Crystal record: HfZrGeO6 (P3m1)

This crystal was derived from HfZrTiO6 (P3m1; itself made from HfO2 by substitution) by replacing Ti by Ge.

The geometry is from PBE (GPAW, 800 eV cutoff) under symmetry constraints. Values from the machine-learned potential MACE-MPA-0 follow a separate relaxation.

Computing times, on virtual CPUs of a shared server
Method | k-points | One run
PBE (GPAW) | 10×10×4 | 4 min on 2 CPUs
MACE-MPA-0 | n/a | under 1 s on 1 CPU
One run is the wall time to compute the 9-atom cell from scratch, at fixed geometry with those k-points, plus any analysis of its bands, orbitals and charges, which differs between methods.

A machine-learned potential finds that this structure, once disturbed, distorts and gains at least 225 meV per atom.

The crystal is trigonal (P3m1). Its primitive cell in POSCAR format:
HfZrGeO6
1.0
3.5541 0 0
-1.7771 3.078 0
0 0 8.6566
O Ge Zr Hf
6 1 1 1
Direct
0 0 0.7389
0.6667 0.3333 0.9
0.6667 0.3333 0.433
0.3333 0.6667 0.5946
0.3333 0.6667 0.0796
0 0 0.2555
0.6667 0.3333 0.666
0 0 0.9901
0.3333 0.6667 0.3425

Hf has 8 O at 2.18 to 2.28 Å; Zr has 8 O at 2.18 to 2.30 Å; Ge has 8 O at 2.02 to 2.15 Å.

Property | PBE | MACE-MPA-0
Band gap (eV) | 2.02 | n/a
Formation energy (eV/atom) | −2.545 | −2.762
Volume per atom (Å³) | 10.52 | 10.55

In PBE the gap is indirect; the valence edge is mainly O p; the conduction edge is mainly Ge s and O p.

At 0 K, MACE-MPA-0 finds it unstable, with imaginary vibration at the zone centre (down to 109i cm⁻¹).